Zr2Ta2Rh (I4/mmm)

The starting structure is a calculated one from the Alexandria database (agm005927551).

How was it computed?
Our DFT code relaxed the cell in r2SCAN, with our DFT code's soft PAW datasets, plane waves to 500 eV, Gaussian smearing of 0.1 eV. That geometry also served for the hybrid HSE06 (our DFT code). A copy was also relaxed with PBEsol (our DFT code) and the machine-learned potential MACE-MPA-0.

Computing times, on virtual CPUs of a shared AMD EPYC server
Method | k-points | One run
r2SCAN (our DFT code) | 12×12×12 | 70 s on 1 CPU
r2SCAN (VASP) | 12×12×12 | not given
PBEsol (our DFT code) | 12×12×12 | 38 s on 1 CPU
r2SCAN+D3(BJ)+SOC (our DFT code) | 12×12×12 | 92 s on 2 CPUs
HSE06 (our DFT code) | 11×11×11 | 42 s on 12 CPUs
MACE-MPA-0 | n/a | under 1 s on 1 CPU
One run is the wall time to compute the 5-atom cell from scratch, at fixed geometry with those k-points, plus any analysis of its bands, orbitals and charges, which differs between methods.

HSE06 tends to make a metal's bands too wide and its moments too large, so a GGA is often nearer to measurement. The density of states is a broadened average over interpolated bands, and can be 20% or more from the value at the Fermi level itself.

Where are the atoms?
data_Zr2Ta2Rh
_symmetry_space_group_name_H-M 'I4/mmm'
_symmetry_Int_Tables_number 139
_cell_length_a 3.333
_cell_length_b 3.333
_cell_length_c 16.826
_cell_angle_alpha 90
_cell_angle_beta 90
_cell_angle_gamma 90
loop_
_atom_site_label
_atom_site_fract_x
_atom_site_fract_y
_atom_site_fract_z
Zr1 0 0 0.4037
Rh1 0 0 0
Ta1 0 0 0.2049

What is known of its stability?
At 0 K, PBEsol finds no imaginary vibration at the zone centre.

What does the calculation predict?
Formation energy (eV/atom): r2SCAN gives −0.334, PBEsol gives −0.321, MACE-MPA-0 gives −0.330
Volume per atom (Å³): r2SCAN gives 18.69, PBEsol gives 18.20, MACE-MPA-0 gives 18.80
Bulk modulus (GPa): PBEsol gives 167, MACE-MPA-0 gives 162
Density of states at E_F (states/eV per atom): r2SCAN gives 0.95, HSE06 gives 0.77, PBEsol gives 0.97
Shear modulus (GPa): PBEsol gives 56, MACE-MPA-0 gives 48
Debye temperature from elasticity (K): PBEsol gives 278, MACE-MPA-0 gives 258

It has no band gap in r2SCAN, and the states at the Fermi level are mainly Ta d and Zr d. It has none in HSE06 either.